Relaxed structures: SrYZn2Ga2

Films of SrYZn2Ga2 with (11-20) faces were cut to different thicknesses. Each has the bulk's composition, and bare surfaces. The in-plane lattice was held at the bulk's, and all atoms relaxed.

The (11-20) surface of SrYZn2Ga2 (P-3m1), 4.4 Å film, relaxed in r2SCAN:
12
Lattice="7.7675 0.0002 0 -0.0002 7.73 0 0 0 15.2186" pbc="T T F"
Y 3.884 3.865 6.021
Zn 5.211 1.249 6.516
Zn 2.557 6.482 6.516
Ga 2.568 1.272 6.59
Ga 5.2 6.458 6.59
Sr 0 3.865 6.837
Sr 0 0 8.381
Ga 5.2 2.593 8.629
Ga 2.568 5.137 8.629
Zn 2.557 2.617 8.703
Zn 5.211 5.114 8.703
Y 3.884 0 9.198

The (11-20) surface of SrYZn2Ga2 (P-3m1), 4.4 Å film, relaxed in PBEsol:
12
Lattice="7.614 0.0002 0 -0.0003 7.6895 0 0 0 15.2186" pbc="T T F"
Y 3.807 3.845 6.051
Zn 5.146 1.26 6.527
Zn 2.468 6.43 6.527
Ga 2.512 1.256 6.565
Ga 5.103 6.434 6.565
Sr 0 3.845 6.807
Sr 0 0 8.412
Zn 2.468 2.585 8.692
Ga 5.103 2.589 8.654
Ga 2.512 5.101 8.654
Zn 5.146 5.105 8.692
Y 3.807 0 9.167

The (11-20) surface of SrYZn2Ga2 (P-3m1), 6.7 Å film, relaxed in r2SCAN:
18
Lattice="7.7675 0.0002 0 -0.0002 7.73 0 0 0 17.4365" pbc="T T F"
Sr 0 3.865 6.342
Ga 2.446 1.314 6.351
Ga 5.323 6.417 6.351
Zn 5.348 1.223 6.496
Y 3.884 3.865 6.453
Zn 2.42 6.507 6.496
Sr 0.001 0 8.718
Y 3.884 0 8.718
Zn 2.378 2.557 8.718
Ga 5.551 2.603 8.718
Ga 2.218 5.128 8.718
Zn 5.39 5.174 8.718
Zn 5.348 1.223 10.94
Zn 2.42 6.507 10.94
Y 3.884 3.865 10.983
Ga 2.446 1.314 11.085
Sr 0 3.865 11.094
Ga 5.323 6.417 11.085

The (11-20) surface of SrYZn2Ga2 (P-3m1), 6.7 Å film, relaxed in PBEsol:
18
Lattice="7.614 0.0002 0 -0.0003 7.6895 0 0 0 17.4365" pbc="T T F"
Ga 2.386 1.312 6.37
Sr 0 3.845 6.382
Ga 5.229 6.378 6.37
Zn 5.253 1.225 6.508
Y 3.807 3.845 6.482
Zn 2.362 6.465 6.508
Sr 0 0 8.718
Y 3.807 0 8.718
Zn 2.302 2.544 8.718
Ga 5.439 2.591 8.718
Ga 2.176 5.099 8.718
Zn 5.312 5.146 8.718
Zn 5.253 1.225 10.928
Zn 2.362 6.465 10.928
Y 3.807 3.845 10.954
Ga 2.386 1.312 11.067
Sr 0 3.845 11.054
Ga 5.229 6.378 11.067

The (11-20) surface of SrYZn2Ga2 (P-3m1), 8.9 Å film, relaxed in r2SCAN:
24
Lattice="7.7675 0.0002 0 -0.0002 7.73 0 0 0 19.6545" pbc="T T F"
Sr 0.003 3.865 6.211
Ga 2.483 1.363 6.544
Ga 5.291 6.368 6.542
Zn 5.097 1.128 6.61
Zn 2.676 6.602 6.61
Y 3.886 3.865 6.971
Sr 0.001 7.728 8.211
Ga 5.945 2.568 8.68
Ga 1.828 5.163 8.681
Zn 1.785 2.601 8.77
Zn 5.978 5.132 8.769
Y 3.884 0.002 9.079
Y 3.885 3.864 10.576
Zn 5.983 1.265 10.884
Zn 1.79 6.464 10.885
Ga 1.823 1.298 10.974
Ga 5.94 6.433 10.973
Sr 0 3.868 11.443
Y 3.882 0 12.684
Zn 2.671 2.738 13.044
Zn 5.093 4.994 13.045
Ga 5.286 2.503 13.111
Ga 2.477 5.228 13.112
Sr 7.766 0.001 13.443

The (11-20) surface of SrYZn2Ga2 (P-3m1), 8.9 Å film, relaxed in PBEsol:
24
Lattice="7.614 0.0002 0 -0.0003 7.6895 0 0 0 19.6545" pbc="T T F"
Sr 0.002 3.847 6.19
Ga 2.441 1.348 6.59
Ga 5.175 6.344 6.587
Zn 5.028 1.156 6.657
Zn 2.591 6.535 6.656
Y 3.809 3.845 7.057
Sr 0.001 7.688 8.18
Ga 5.925 2.567 8.699
Ga 1.698 5.125 8.701
Zn 1.637 2.594 8.779
Zn 5.972 5.098 8.777
Y 3.807 0.003 9.11
Y 3.808 3.843 10.545
Zn 5.978 1.251 10.876
Zn 1.643 6.438 10.877
Ga 1.69 1.279 10.955
Ga 5.917 6.411 10.953
Sr 0 3.847 11.474
Y 3.807 0 12.598
Zn 2.587 2.689 12.998
Zn 5.024 5 12.998
Ga 5.174 2.498 13.064
Ga 2.44 5.191 13.068
Sr 7.613 7.688 13.465
